Relaxed structures: Sr3SiO

Films of Sr3SiO with (100) faces were cut to different thicknesses. Each has the bulk's composition, and bare surfaces. The in-plane lattice was held at the bulk's, and all atoms relaxed.

Sr3SiO (Pnma), relaxed in r2SCAN+rVV10:
{"group": "Pnma", "cell": {"a": 7.102, "b": 10.052, "c": 7.099}, "sites": [["O", "4a", 0, 0, 0], ["Si", "4c", 0.0208, 0.25, 0.4956], ["Sr", "4c", 0.0076, 0.75, 0.0568], ["Sr", "8d", 0.2222, 0.5294, 0.7219]]}

The (100) surface of Sr3SiO (Pnma), 3.5 Å film, relaxed in HSE06:
10
Lattice="10.0858 0 0 0 7.1176 0 0 0 16.1092" pbc="T T F"
Sr 0.032 4.963 6.98
Sr 5.011 4.963 6.98
Sr 7.564 0.11 7.803
Si 7.564 3.487 7.879
O 0 0 8.055
O 5.043 0 8.055
Si 2.521 3.63 8.23
Sr 2.521 7.007 8.306
Sr 5.075 2.155 9.129
Sr 10.054 2.155 9.129

The (100) surface of Sr3SiO (Pnma), 3.5 Å film, relaxed in PBEsol:
10
Lattice="9.9949 0 0 0 7.0478 0 0 0 16.1092" pbc="T T F"
Sr 0.065 4.912 6.975
Sr 4.933 4.912 6.975
Sr 7.496 0.097 7.745
Si 7.496 3.447 7.804
O 0 0 8.055
O 4.997 0 8.055
Si 2.499 3.601 8.305
Sr 2.499 6.951 8.364
Sr 5.062 2.136 9.134
Sr 9.93 2.136 9.134

The (100) surface of Sr3SiO (Pnma), 3.5 Å film, relaxed in r2SCAN:
10
Lattice="10.0936 0 0 0 7.1241 0 0 0 16.1092" pbc="T T F"
Sr 0.036 4.965 6.97
Sr 5.011 4.965 6.97
Sr 7.57 0.105 7.797
Si 7.57 3.496 7.877
O 0 0 8.055
O 5.047 0 8.055
Si 2.523 3.628 8.232
Sr 2.523 7.019 8.312
Sr 5.083 2.159 9.139
Sr 10.058 2.159 9.139

The (100) surface of Sr3SiO (Pnma), 3.5 Å film, relaxed in r2SCAN+rVV10:
10
Lattice="10.0514 0 0 0 7.0995 0 0 0 16.1092" pbc="T T F"
Sr 0.043 4.947 6.959
Sr 4.982 4.947 6.959
Sr 7.539 0.09 7.804
Si 7.539 3.493 7.876
O 0 0 8.055
O 5.026 0 8.055
Si 2.513 3.607 8.234
Sr 2.513 7.01 8.305
Sr 5.069 2.153 9.15
Sr 10.008 2.153 9.15

The (100) surface of Sr3SiO (Pnma), 7.1 Å film, relaxed in HSE06:
20
Lattice="10.0858 0 0 0 7.1176 0 0 0 19.6449" pbc="T T F"
Sr 0 4.923 6.784
Sr 5.043 4.923 6.784
Sr 2.521 0.066 8.144
Sr 7.564 0.066 8.144
O 0 6.909 8.114
O 5.043 6.909 8.114
Si 2.521 3.84 8.251
Si 7.564 3.84 8.251
Sr 0 2.056 9.363
Sr 5.043 2.056 9.363
Sr 0 5.615 10.282
Sr 5.043 5.615 10.282
Si 2.521 0.281 11.394
Si 7.564 0.281 11.394
O 0 3.35 11.531
O 5.043 3.35 11.531
Sr 2.521 3.624 11.501
Sr 7.564 3.624 11.501
Sr 0 1.365 12.861
Sr 5.043 1.365 12.861

The (100) surface of Sr3SiO (Pnma), 7.1 Å film, relaxed in PBEsol:
20
Lattice="9.9949 0 0 0 7.0478 0 0 0 19.6449" pbc="T T F"
Sr 0 4.861 6.801
Sr 4.997 4.861 6.801
Sr 2.499 0.074 8.136
Sr 7.496 0.073 8.137
O 0 6.834 8.115
O 4.997 6.834 8.115
Si 2.499 3.822 8.306
Si 7.496 3.823 8.306
Sr 0 2.029 9.377
Sr 4.998 2.029 9.377
Sr 0 5.553 10.268
Sr 4.997 5.553 10.268
Si 2.499 0.299 11.338
Si 7.496 0.298 11.339
O 0 3.31 11.53
O 4.998 3.31 11.53
Sr 2.499 3.597 11.508
Sr 7.496 3.598 11.509
Sr 0 1.337 12.844
Sr 4.998 1.337 12.844

The (100) surface of Sr3SiO (Pnma), 7.1 Å film, relaxed in r2SCAN:
20
Lattice="10.0936 0 0 0 7.1241 0 0 0 19.6449" pbc="T T F"
Sr 0 4.924 6.774
Sr 5.047 4.924 6.774
Sr 2.523 0.074 8.137
Sr 7.57 0.074 8.137
O 0 6.914 8.118
O 5.047 6.914 8.118
Si 2.523 3.843 8.257
Si 7.57 3.843 8.257
Sr 0 2.055 9.364
Sr 5.047 2.055 9.364
Sr 0 5.617 10.281
Sr 5.047 5.617 10.281
Si 2.523 0.281 11.388
Si 7.57 0.281 11.388
O 0 3.352 11.527
O 5.047 3.352 11.527
Sr 2.523 3.636 11.508
Sr 7.57 3.636 11.508
Sr 0 1.362 12.871
Sr 5.047 1.362 12.871

The (100) surface of Sr3SiO (Pnma), 7.1 Å film, relaxed in r2SCAN+rVV10:
20
Lattice="10.0514 0 0 0 7.0995 0 0 0 19.6449" pbc="T T F"
Sr 0 4.897 6.773
Sr 5.026 4.897 6.773
Sr 2.513 0.09 8.119
Sr 7.539 0.09 8.119
O 0 6.891 8.111
O 5.026 6.891 8.111
Si 2.513 3.83 8.274
Si 7.539 3.83 8.274
Sr 0 2.041 9.382
Sr 5.026 2.041 9.382
Sr 0 5.591 10.263
Sr 5.026 5.591 10.263
Si 2.513 0.281 11.371
Si 7.539 0.281 11.371
O 0 3.341 11.534
O 5.026 3.341 11.534
Sr 2.513 3.64 11.525
Sr 7.539 3.64 11.525
Sr 0 1.347 12.872
Sr 5.026 1.347 12.872

The (100) surface of Sr3SiO (Pnma), 10.6 Å film, relaxed in HSE06:
30
Lattice="10.0858 0 0 0 7.1176 0 0 0 23.1807" pbc="T T F"
Sr 5.051 4.897 6.747
Sr 10.078 4.897 6.747
Sr 7.564 0.099 8.112
O 5.055 6.927 8.085
O 10.074 6.927 8.085
Si 2.521 3.781 8.213
Si 7.564 3.773 8.238
Sr 2.521 7.113 8.184
Sr 0.03 2.068 9.382
Sr 5.013 2.068 9.382
Sr 5.113 5.609 10.185
Sr 10.016 5.609 10.185
Si 7.564 0.02 11.615
Sr 7.564 3.474 11.611
O 0 3.559 11.59
Sr 2.521 3.644 11.569
O 5.043 3.559 11.59
Si 2.521 7.097 11.565
Sr 0.07 1.509 12.995
Sr 4.973 1.509 12.995
Sr 5.073 5.049 13.799
Sr 10.056 5.049 13.799
Si 2.521 3.344 14.943
Sr 7.564 0.004 14.997
Si 7.564 3.337 14.968
O 0.012 0.19 15.095
O 5.031 0.19 15.095
Sr 2.521 7.018 15.069
Sr 0.008 2.221 16.434
Sr 5.035 2.221 16.434

The (100) surface of Sr3SiO (Pnma), 10.6 Å film, relaxed in PBEsol:
30
Lattice="9.9949 0 0 0 7.0478 0 0 0 23.1807" pbc="T T F"
Sr 5.006 4.865 6.783
Sr 9.986 4.865 6.783
Sr 7.496 0.129 8.136
O 5.011 6.874 8.11
O 9.982 6.874 8.11
Sr 2.499 0.012 8.223
Si 2.499 3.78 8.277
Si 7.496 3.77 8.304
Sr 0.034 2.066 9.407
Sr 4.964 2.066 9.407
Sr 5.079 5.562 10.196
Sr 9.913 5.562 10.196
Si 7.496 0.024 11.619
Sr 7.496 3.425 11.613
O 0 3.524 11.59
O 4.997 3.524 11.59
Sr 2.499 3.623 11.568
Si 2.499 7.024 11.562
Sr 0.081 1.486 12.984
Sr 4.916 1.486 12.984
Sr 5.031 4.982 13.773
Sr 9.961 4.982 13.773
Si 2.499 3.278 14.877
Si 7.496 3.268 14.903
Sr 2.499 6.919 15.045
Sr 7.496 7.036 14.957
O 0.013 0.173 15.071
O 4.984 0.173 15.071
Sr 0.009 2.182 16.398
Sr 4.989 2.182 16.398

The (100) surface of Sr3SiO (Pnma), 10.6 Å film, relaxed in r2SCAN:
30
Lattice="10.0936 0 0 0 7.1241 0 0 0 23.1807" pbc="T T F"
Sr 5.057 4.908 6.737
Sr 10.083 4.908 6.737
Sr 7.57 0.127 8.099
O 5.061 6.944 8.087
O 10.08 6.944 8.087
Sr 2.523 0.009 8.18
Si 2.523 3.794 8.217
Si 7.57 3.783 8.247
Sr 0.035 2.074 9.386
Sr 5.012 2.074 9.386
Sr 5.126 5.617 10.181
Sr 10.015 5.617 10.181
Si 7.57 0.021 11.62
Sr 7.57 3.465 11.613
O 0 3.562 11.59
O 5.047 3.562 11.59
Sr 2.523 3.659 11.567
Si 2.523 7.103 11.561
Sr 0.079 1.507 13
Sr 4.968 1.507 13
Sr 5.081 5.05 13.795
Sr 10.059 5.05 13.795
Si 2.523 3.341 14.934
Si 7.57 3.33 14.964
Sr 7.57 7.115 15
O 0.014 0.18 15.094
O 5.033 0.18 15.094
Sr 2.523 6.997 15.081
Sr 0.01 2.216 16.443
Sr 5.036 2.216 16.443

The (100) surface of Sr3SiO (Pnma), 10.6 Å film, relaxed in r2SCAN+rVV10:
30
Lattice="10.0514 0 0 0 7.0995 0 0 0 23.1807" pbc="T T F"
Sr 5.035 4.878 6.743
Sr 10.042 4.878 6.743
Sr 7.539 0.134 8.095
O 5.038 6.918 8.088
O 10.039 6.918 8.088
Sr 2.513 0.026 8.167
Si 2.513 3.778 8.239
Si 7.539 3.766 8.264
Sr 0.033 2.054 9.413
Sr 4.993 2.054 9.413
Sr 5.096 5.592 10.172
Sr 9.981 5.592 10.172
Si 7.539 0.015 11.62
O 0 3.55 11.59
O 5.026 3.55 11.59
Sr 7.539 3.463 11.61
Sr 2.513 3.637 11.57
Si 2.513 7.085 11.561
Sr 0.071 1.508 13.009
Sr 4.955 1.508 13.009
Sr 5.058 5.045 13.767
Sr 10.019 5.045 13.767
Si 2.513 3.334 14.916
Si 7.539 3.321 14.941
Sr 7.539 7.073 15.014
O 0.012 0.181 15.093
O 5.013 0.181 15.093
Sr 2.513 6.966 15.086
Sr 0.009 2.222 16.438
Sr 5.016 2.222 16.438

The (100) surface of Sr3SiO (Pnma), 14.1 Å film, relaxed in HSE06:
40
Lattice="10.0858 0 0 0 7.1176 0 0 0 26.7164" pbc="T T F"
Sr 5.086 4.871 6.735
Sr 10.043 4.871 6.735
Sr 7.564 0.261 8
O 5.083 6.925 8.047
O 10.045 6.925 8.047
Sr 2.521 7.068 8.109
Si 2.521 3.806 8.185
Si 7.564 3.734 8.261
Sr 0.134 2.04 9.438
Sr 4.909 2.04 9.438
Sr 5.21 5.611 10.126
Sr 9.919 5.611 10.126
Si 2.521 0.095 11.43
Sr 7.564 3.313 11.578
O 5.05 3.544 11.597
O 10.079 3.544 11.597
Sr 2.521 3.811 11.601
Si 7.564 0.06 11.677
Sr 0.192 1.523 13.063
Sr 4.851 1.523 13.063
Sr 5.235 5.082 13.654
Sr 9.894 5.082 13.654
Si 2.521 3.619 15.039
Sr 7.564 0.252 15.116
Sr 2.521 6.872 15.138
O 0.007 7.102 15.119
O 5.036 7.102 15.119
Si 7.564 3.654 15.286
Sr 0.167 2.052 16.591
Sr 4.876 2.052 16.591
Sr 5.177 5.599 17.278
Sr 9.952 5.599 17.278
Si 2.521 0.175 18.455
Si 7.564 0.247 18.532
Sr 7.564 3.509 18.607
O 0.04 3.366 18.669
O 5.002 3.366 18.669
Sr 2.521 3.82 18.717
Sr 0.043 1.312 19.982
Sr 5 1.312 19.982

The (100) surface of Sr3SiO (Pnma), 14.1 Å film, relaxed in PBEsol:
40
Lattice="9.9949 0 0 0 7.0478 0 0 0 26.7164" pbc="T T F"
Sr 5.044 4.821 6.788
Sr 9.948 4.821 6.788
Sr 7.496 0.289 8.018
O 5.041 6.858 8.083
O 9.951 6.858 8.083
Sr 2.499 7.003 8.145
Si 7.496 3.704 8.339
Si 2.499 3.794 8.267
Sr 0.146 2.019 9.486
Sr 4.852 2.019 9.486
Sr 5.181 5.553 10.151
Sr 9.812 5.553 10.151
Si 2.499 0.099 11.428
Sr 7.496 3.246 11.595
O 5.004 3.499 11.608
O 9.988 3.499 11.608
Sr 2.499 3.796 11.62
Si 7.496 0.043 11.717
Sr 0.214 1.503 13.074
Sr 4.784 1.503 13.074
Sr 5.211 5.026 13.643
Sr 9.781 5.026 13.643
Si 2.499 3.567 14.999
Sr 7.496 0.272 15.096
Sr 2.499 6.77 15.122
O 0.007 7.022 15.108
O 4.991 7.022 15.108
Si 7.496 3.623 15.288
Sr 0.183 2.029 16.566
Sr 4.814 2.029 16.566
Sr 5.143 5.543 17.23
Sr 9.849 5.543 17.23
Si 2.499 0.18 18.378
Si 7.496 0.27 18.449
O 0.044 3.334 18.634
O 4.953 3.334 18.634
Sr 7.496 3.479 18.571
Sr 2.499 3.813 18.699
Sr 0.046 1.297 19.928
Sr 4.951 1.297 19.928

The (100) surface of Sr3SiO (Pnma), 14.1 Å film, relaxed in r2SCAN:
40
Lattice="10.0936 0 0 0 7.1241 0 0 0 26.7164" pbc="T T F"
Sr 5.089 4.876 6.726
Sr 10.052 4.876 6.726
Sr 7.57 0.275 7.985
O 5.087 6.938 8.05
O 10.053 6.938 8.05
Sr 2.523 7.086 8.105
Si 2.523 3.815 8.193
Si 7.57 3.739 8.266
Sr 0.133 2.04 9.44
Sr 4.914 2.04 9.44
Sr 5.217 5.614 10.123
Sr 9.923 5.614 10.123
Si 2.523 0.088 11.435
Sr 7.57 3.306 11.58
O 5.054 3.542 11.593
O 10.087 3.542 11.593
Sr 2.523 3.814 11.599
Si 7.57 0.053 11.684
Sr 0.196 1.523 13.069
Sr 4.851 1.523 13.069
Sr 5.242 5.085 13.647
Sr 9.898 5.085 13.647
Si 2.523 3.615 15.033
Sr 7.57 0.252 15.117
Sr 2.523 6.868 15.136
O 0.007 7.104 15.123
O 5.04 7.104 15.123
Si 7.57 3.65 15.281
Sr 0.17 2.052 16.593
Sr 4.876 2.052 16.593
Sr 5.18 5.602 17.276
Sr 9.96 5.602 17.276
Si 2.523 0.177 18.45
Si 7.57 0.253 18.523
Sr 7.57 3.524 18.611
O 0.04 3.376 18.666
O 5.007 3.376 18.666
Sr 2.523 3.837 18.731
Sr 0.042 1.314 19.99
Sr 5.005 1.314 19.99

The (100) surface of Sr3SiO (Pnma), 14.1 Å film, relaxed in r2SCAN+rVV10:
40
Lattice="10.0514 0 0 0 7.0995 0 0 0 26.7164" pbc="T T F"
Sr 5.062 4.852 6.739
Sr 10.015 4.852 6.739
Sr 7.539 0.272 7.993
O 5.062 6.915 8.062
O 10.015 6.915 8.062
Sr 2.513 7.085 8.11
Si 2.513 3.802 8.228
Si 7.539 3.73 8.29
Sr 0.12 2.024 9.467
Sr 4.905 2.024 9.467
Sr 5.186 5.59 10.127
Sr 9.891 5.59 10.127
Si 2.513 0.085 11.455
Sr 7.539 3.309 11.597
O 5.032 3.529 11.599
O 10.045 3.529 11.599
Sr 2.513 3.787 11.606
Si 7.539 0.055 11.682
Sr 0.185 1.525 13.081
Sr 4.841 1.525 13.081
Sr 5.21 5.075 13.635
Sr 9.867 5.075 13.635
Si 2.513 3.605 15.034
Sr 7.539 0.238 15.11
Sr 2.513 6.859 15.12
O 0.006 7.078 15.117
O 5.02 7.078 15.117
Si 7.539 3.635 15.261
Sr 0.161 2.04 16.589
Sr 4.865 2.04 16.589
Sr 5.146 5.574 17.249
Sr 9.931 5.574 17.249
Si 2.513 0.18 18.426
Si 7.539 0.252 18.488
Sr 7.539 3.535 18.606
O 0.036 3.365 18.654
O 4.989 3.365 18.654
Sr 2.513 3.822 18.724
Sr 0.037 1.303 19.977
Sr 4.989 1.303 19.977
